InGa5As6 (P3m1)

InGa5As6 was modelled from InGa5N6 (P3m1; itself made from GaN by substitution) by replacing N by As.

Method
Quantum ESPRESSO relaxed the cell in PBEsol, with GBRV 1.5 ultrasoft PBEsol pseudopotentials, cutoffs of 50 Ry for the orbitals and 400 Ry for the density, and Gaussian smearing of 0.02 eV. That geometry also served for SCAN (VASP). A copy was also relaxed with the machine-learned potential PET-OMAD-S.

Computing times, on virtual CPUs of a shared server
Method | k-points | One run
PBEsol (Quantum ESPRESSO) | 8×8×2 | 3.3 min on 8 CPUs
SCAN (VASP) | 8×8×2 | not given
PET-OMAD-S | n/a | under 1 s on 1 CPU
One run is the wall time to compute the 12-atom cell from scratch, at fixed geometry with those k-points, plus any analysis of its bands, orbitals and charges, which differs between methods.

Structure
The crystal is trigonal (P3m1). Its primitive cell in POSCAR format:
InGa5As6
1.0
4.039 0 0
-2.0195 3.4979 0
0 0 20.0356
As Ga In
6 5 1
Direct
0 0 0.2994
0.6667 0.3333 0.1158
0 0 0.6264
0.6667 0.3333 0.4629
0 0 0.9533
0.6667 0.3333 0.7898
0.6667 0.3333 0.3399
0 0 0.5035
0.6667 0.3333 0.6669
0 0 0.8303
0.6667 0.3333 0.9936
0 0 0.1683

In has 4 As at 2.56 to 2.63 Å; Ga has 4 As at 2.45 to 2.47 Å.

Properties
Method | Band gap (eV) | Formation energy (eV/atom) | Volume per atom (Å³) | Bulk modulus (GPa)
PBEsol | 0.00 | −0.268 | 23.59 | n/a
PET-OMAD-S | n/a | −0.273 | 23.63 | 61
SCAN | 0.21 | n/a | n/a | n/a

It has no band gap in PBEsol. Local-orbital vdW-DF in the program SIESTA disagrees on the volume per atom, giving 26.59 Å³.

Stability
At 0 K, PET-OMAD-S finds no imaginary vibration in a supercell of 48 atoms.